Computed properties of ScGaO3 (Pmn21)

ScGaO3 was derived from Sc2O3 (Pnma) by replacing 50% of the Sc by Y in an ordered pattern, then replacing Y by Ga.

Method
Our DFT code relaxed the cell in HSE06, with our DFT code's soft PAW datasets, plane waves to 420 eV, Gaussian smearing of 0.02 eV. That geometry also served for G0W0@r2SCAN (VASP).

Computing times, on virtual CPUs of a shared AMD EPYC server
Method | k-points | One run
HSE06 (our DFT code) | 4×7×2 | 2.9 min on 2 CPUs
r2SCAN (our DFT code) | 4×7×2 | 81 s on 1 CPU
TPSS (VASP) | 4×7×2 | not given
r2SCANh (our DFT code) | 2×4×1 | 70 s on 1 CPU
G0W0@r2SCAN (VASP) | 3×5×1 | not given
evGW@r2SCAN (VASP) | 2×4×1 | not given
One run is the wall time to compute the 20-atom cell from scratch, at fixed geometry with those k-points, plus any analysis of its bands, orbitals and charges, which differs between methods.

An atom moved by 0.9 Å as the cell relaxed, so its bonds may not be those that it was built with. A machine-learned potential finds that this structure, once disturbed, distorts and gains at least 129 meV per atom. The G0W0@r2SCAN gap is rough, as its basis and k-mesh aren't fully converged.

Structure
{"space_group": "Pmn21 (No. 31)", "abc_angstrom": [2.893, 5.622, 14.195], "angles": [90, 90, 90], "sites": [["O", "2a", 0, 0.8761, 0.6035], ["O", "2a", 0, 0.3557, 0.945], ["O", "2a", 0, 0.9144, 0.2517], ["O", "2a", 0, 0.3958, 0.2477], ["O", "2a", 0, 0.1559, 0.4393], ["O", "2a", 0, 0.6567, 0.0891], ["Ga", "2a", 0, 0.843, 0.7337], ["Sc", "2a", 0, 0.3367, 0.6972], ["Sc", "2a", 0, 0.0243, 0.0102], ["Ga", "2a", 0, 0.461, 0.4825]]}

Stability
At 0 K, the machine-learned potential MACE-MPA-0+D3(BJ) finds it unstable, with imaginary vibration at the zone centre (down to 79i cm⁻¹).

Properties
Band gap (eV): HSE06 gives 4.78, G0W0@r2SCAN gives 5.33
Formation energy (eV/atom): HSE06 gives −2.592
Volume per atom (Å³): HSE06 gives 11.54
Harmonic-mean electron mass (m_e): HSE06 gives 0.873

In HSE06 the gap is direct. evGW@r2SCAN tends to overestimate gaps. The self-consistent evGW@r2SCAN in the program VASP gives a band gap of 5.95 eV. r2SCAN in our DFT code disagrees on the harmonic-mean electron mass, giving 1.574 m_e. PBEsol in our DFT code disagrees on the harmonic-mean electron mass, giving 1.182 m_e.